Relaxed structures: Cd8S5Se3

A uniaxial stress strained Cd8S5Se3 along [001]. Positive strain is tensile. Indices refer to the conventional cell of the ordered crystal (Pm). On the hexagonal axes of the simpler crystal in which S and Se aren't told apart, [001] is of the type <10-10>. The atoms and the rest of the lattice relaxed, so that the only stress is the imposed one.

Cd8S5Se3 (Pm), -0.5% uniaxial strain along [001], relaxed in LDA (VASP):
{"group": "Pm", "cell": {"a": 6.774, "b": 4.158, "c": 14.314, "beta": 90.0}, "sites": [["Cd", "1a", 0.5116, 0, 0.1649], ["Cd", "1a", 0.5118, 0, 0.6739], ["Cd", "1a", 0.9912, 0, 0.8395], ["Cd", "1a", 0.9913, 0, 0.3365], ["Cd", "1b", 0.0106, 0.5, 0.5782], ["Cd", "1b", 0.4921, 0.5, 0.9184], ["Cd", "1b", 0.4924, 0.5, 0.4097], ["Cd", "1b", 0.9926, 0.5, 0.0789], ["S", "1a", 0.6211, 0, 0.8406], ["S", "1a", 0.6213, 0, 0.332], ["S", "1b", 0.1216, 0.5, 0.9156], ["S", "1b", 0.1224, 0.5, 0.4125], ["S", "1b", 0.623, 0.5, 0.0824], ["Se", "1a", 0.1259, 0, 0.1663], ["Se", "1a", 0.128, 0, 0.67], ["Se", "1b", 0.6268, 0.5, 0.5805]]}

Cd8S5Se3 (Pm), +0.5% uniaxial strain along [001], relaxed in LDA (VASP):
{"group": "Pm", "cell": {"a": 6.757, "b": 4.138, "c": 14.457, "beta": 90.02}, "sites": [["Cd", "1a", 0.5119, 0, 0.1648], ["Cd", "1a", 0.5121, 0, 0.6737], ["Cd", "1a", 0.9918, 0, 0.3366], ["Cd", "1a", 0.9921, 0, 0.8396], ["Cd", "1b", 0.0108, 0.5, 0.5783], ["Cd", "1b", 0.4929, 0.5, 0.4096], ["Cd", "1b", 0.4933, 0.5, 0.9183], ["Cd", "1b", 0.9934, 0.5, 0.0789], ["S", "1a", 0.6207, 0, 0.3308], ["S", "1a", 0.6208, 0, 0.8392], ["S", "1b", 0.1215, 0.5, 0.9169], ["S", "1b", 0.1218, 0.5, 0.4138], ["S", "1b", 0.6225, 0.5, 0.0813], ["Se", "1a", 0.1252, 0, 0.1675], ["Se", "1a", 0.127, 0, 0.6711], ["Se", "1b", 0.6258, 0.5, 0.5794]]}

Cd8S5Se3 (Pm), +1% uniaxial strain along [001], relaxed in LDA (VASP):
{"group": "Pm", "cell": {"a": 6.748, "b": 4.128, "c": 14.529, "beta": 90.02}, "sites": [["Cd", "1a", 0.5121, 0, 0.1648], ["Cd", "1a", 0.5123, 0, 0.6737], ["Cd", "1a", 0.9921, 0, 0.3366], ["Cd", "1a", 0.9926, 0, 0.8396], ["Cd", "1b", 0.0109, 0.5, 0.5784], ["Cd", "1b", 0.4932, 0.5, 0.4096], ["Cd", "1b", 0.4939, 0.5, 0.9183], ["Cd", "1b", 0.9938, 0.5, 0.0789], ["S", "1a", 0.6204, 0, 0.3302], ["S", "1a", 0.6207, 0, 0.8386], ["S", "1b", 0.1214, 0.5, 0.9175], ["S", "1b", 0.1215, 0.5, 0.4144], ["S", "1b", 0.6223, 0.5, 0.0808], ["Se", "1a", 0.1248, 0, 0.1681], ["Se", "1a", 0.1266, 0, 0.6716], ["Se", "1b", 0.6253, 0.5, 0.5789]]}

Cd8S5Se3 (Pm), +1% uniaxial strain along [001], other dimensions held, relaxed in LDA (VASP):
{"group": "Pm", "cell": {"a": 6.765, "b": 4.149, "c": 14.529, "beta": 90.01}, "sites": [["Cd", "1a", 0.5121, 0, 0.1649], ["Cd", "1a", 0.5121, 0, 0.6738], ["Cd", "1a", 0.9923, 0, 0.3365], ["Cd", "1a", 0.9926, 0, 0.8395], ["Cd", "1b", 0.0109, 0.5, 0.5783], ["Cd", "1b", 0.4933, 0.5, 0.4097], ["Cd", "1b", 0.494, 0.5, 0.9184], ["Cd", "1b", 0.9937, 0.5, 0.0788], ["S", "1a", 0.6205, 0, 0.3307], ["S", "1a", 0.6207, 0, 0.839], ["S", "1b", 0.1214, 0.5, 0.9171], ["S", "1b", 0.1215, 0.5, 0.414], ["S", "1b", 0.6223, 0.5, 0.0813], ["Se", "1a", 0.1248, 0, 0.1676], ["Se", "1a", 0.1265, 0, 0.6711], ["Se", "1b", 0.6253, 0.5, 0.5794]]}
